Computed properties of Sr2TaNbF14 (Pm)

Sr2TaNbF14 was built from SrTaF7 (P21/m) by replacing 50% of the Ta by Nb in an ordered pattern.

How was it computed?
r2SCAN: meta-GGA DFT (our DFT code), gave the structure
HSE06: hybrid DFT (VASP), at the r2SCAN geometry
PBEsol: plane-wave DFT (our DFT code), relaxed for itself

Computing times, on virtual CPUs of a shared AMD EPYC server
Method | k-points | One run
r2SCAN (our DFT code) | 4×3×3 | 55 s on 1 CPU
PBEsol (our DFT code) | 4×3×3 | 37 s on 1 CPU
r2SCAN+D3(BJ)-ATM (our DFT code) | 4×3×3 | 33 s on 1 CPU
TASK (VASP) | 4×3×3 | not given
HSEsol (VASP) | 3×2×2 | not given
HSE06 (VASP) | 3×2×2 | not given
One run is the wall time to compute the 18-atom cell from scratch, at fixed geometry with those k-points, plus any analysis of its bands, orbitals and charges, which differs between methods.

What does the calculation predict?
Property | Method and value
Band gap (eV) | r2SCAN gives 5.42, HSE06 gives 6.93, PBEsol gives 4.91
Formation energy (eV/atom) | r2SCAN gives −3.779, PBEsol gives −3.500
Volume per atom (Å³) | r2SCAN gives 13.09, PBEsol gives 13.09
Mean static permittivity | r2SCAN gives 8.5, PBEsol gives 9.8
Bulk modulus (GPa) | PBEsol gives 54
Harmonic-mean hole mass (m_e) | r2SCAN gives 4.08, PBEsol gives 3.95

In r2SCAN the gap is indirect; the valence edge is mainly F p; the conduction edge is mainly Nb d and F p.

What is known of its stability?
At 0 K, r2SCAN finds no imaginary vibration at the zone centre.

Where are the atoms?
Monoclinic, Pm (No. 6), with a = 4.873 Å, b = 7.216 Å, c = 6.717 Å, β = 94.3°
F 1b (0.167, 1/2, 0.954), 1a (0.833, 0, 0.045), 1b (0.582, 1/2, 0.505), 1a (0.417, 0, 0.494), 1b (0.650, 1/2, 0.052), 1a (0.351, 0, 0.948), 2c (0.191, 0.326, 0.641), 2c (0.808, 0.174, 0.358), 2c (0.324, 0.224, 0.215), 2c (0.675, 0.277, 0.784)
Sr 1b (0.033, 1/2, 0.319), 1a (0.970, 0, 0.683)
Nb 1b (0.465, 1/2, 0.783)
Ta 1a (0.536, 0, 0.218)